Relaxed structures: ZrCoBi

In ZrCoBi, every Bi atom was replaced by P, As or Sb. Each began in the structure of ZrCoBi, and the atoms and the lattice relaxed within its symmetry.

ZrCoP (F-43m), relaxed in PBEsol (VASP):
{"group": "F-43m", "cell": {"a": 5.639}, "sites": [["Co", "4c", 0.25, 0.25, 0.25], ["P", "4b", 0, 0, 0.5], ["Zr", "4a", 0, 0, 0]]}

ZrCoP (F-43m), relaxed in LDA (ABINIT):
{"group": "F-43m", "cell": {"a": 5.598}, "sites": [["Co", "4c", 0.25, 0.25, 0.25], ["P", "4b", 0, 0, 0.5], ["Zr", "4a", 0, 0, 0]]}

ZrCoP (F-43m), relaxed in r2SCAN (GPAW):
{"group": "F-43m", "cell": {"a": 5.676}, "sites": [["Co", "4c", 0.25, 0.25, 0.25], ["P", "4b", 0, 0, 0.5], ["Zr", "4a", 0, 0, 0]]}

ZrCoSb (F-43m), held on the lattice of ZrCoBi, spin-polarized, relaxed in LDA (ABINIT):
{"group": "F-43m", "cell": {"a": 6.092}, "sites": [["Co", "4c", 0.25, 0.25, 0.25], ["Sb", "4b", 0, 0, 0.5], ["Zr", "4a", 0, 0, 0]]}
